Relaxed structures: Pt2S3Te

One point defect at a time was put into Pt2S3Te: S-on-Te antisite; Pt vacancy (next to 3 S and 3 Te); Pt interstitial. The perfect cell has 24 atoms. Its lattice was held, and the atoms relaxed.

Pt2S3Te (P3m1), relaxed in PBE+D3(BJ) (VASP):
{"group": "P3m1", "cell": {"a": 3.705, "c": 9.398}, "sites": [["Pt", "1a", 0, 0, 0.0197], ["Pt", "1a", 0, 0, 0.4909], ["S", "1b", "1/3", "2/3", 0.1484], ["S", "1b", "1/3", "2/3", 0.6121], ["S", "1c", "2/3", "1/3", 0.3676], ["Te", "1c", "2/3", "1/3", 0.8614]]}

A neutral S-on-Te antisite in Pt2S3Te (P3m1), 24-atom cell, relaxed in PBE+D3(BJ) (VASP):
{"group": "P3m1", "cell": {"a": 7.409, "c": 9.398}, "sites": [["Pt", "1b", "1/3", "2/3", 0.5075], ["Pt", "1b", "1/3", "2/3", 0.9826], ["Pt", "3d", 0.3256, 0.1628, 0.9846], ["Pt", "3d", 0.3331, 0.1665, 0.5088], ["S", "1a", 0, 0, 0.1036], ["S", "1a", 0, 0, 0.6314], ["S", "1c", "2/3", "1/3", 0.3884], ["S", "1c", "2/3", "1/3", 0.8702], ["S", "3d", 0.0017, 0.5009, 0.6314], ["S", "3d", 0.1661, 0.3322, 0.3862], ["S", "3d", 0.1676, 0.3353, 0.8523], ["Te", "3d", 0.0012, 0.5006, 0.1422]]}

A neutral Pt vacancy (next to 3 S and 3 Te) in Pt2S3Te (P3m1), 24-atom cell, relaxed in PBE+D3(BJ) (VASP):
23
Lattice="7.4095 0 0 -3.7047 6.4168 0 0 0 9.3976" pbc="T T T"
Te -0.015 1.897 1.144
Te 2.049 5.472 1.144
Te 3.656 2.161 1.366
Te -1.79 5.305 1.424
S -0.229 4.404 3.344
S 5.582 1.049 3.643
S 1.887 1.114 3.73
S 3.678 4.216 3.73
Pt -1.837 3.198 4.795
Pt 1.837 3.211 4.778
Pt -3.698 6.407 4.805
Pt 0.012 6.399 4.795
S 0.046 2.19 5.893
S 1.826 5.273 5.893
S -1.853 5.342 5.959
S 3.977 1.976 6.23
S 5.213 1.262 7.824
S -0.015 4.28 8.036
S 1.692 1.001 8.222
S 3.678 4.442 8.222
Pt 3.664 0.02 9.248
Pt 1.828 3.216 9.237
Pt 5.514 3.225 9.248

A neutral Pt interstitial in Pt2S3Te (P3m1), 24-atom cell, relaxed in PBE+D3(BJ) (VASP):
25
Lattice="7.4095 0 0 -3.7047 6.4168 0 0 0 9.3976" pbc="T T T"
Te 0.187 2.059 1.101
Te 3.525 2.059 1.101
Te 1.856 5.244 1.294
Te -1.849 5.282 1.299
Pt 5.561 2.787 2.493
S 5.561 0.675 3.504
S 1.856 1.135 3.747
S -0.03 4.338 3.862
S 3.741 4.338 3.862
Pt 0.001 0.081 4.888
Pt 3.711 0.081 4.888
Pt 1.856 3.249 4.903
Pt -1.849 3.361 5.058
S -0.043 2.192 6.017
S 3.754 2.192 6.017
S 1.856 5.401 6.035
S -1.849 5.669 6.18
S 1.856 0.868 7.906
S 5.561 0.995 7.944
S -0.017 4.258 7.872
S 3.728 4.258 7.872
Pt 1.856 3.253 8.918
Pt 5.561 3.165 9.056
Pt 0.026 6.296 9.146
Pt 3.686 6.296 9.146
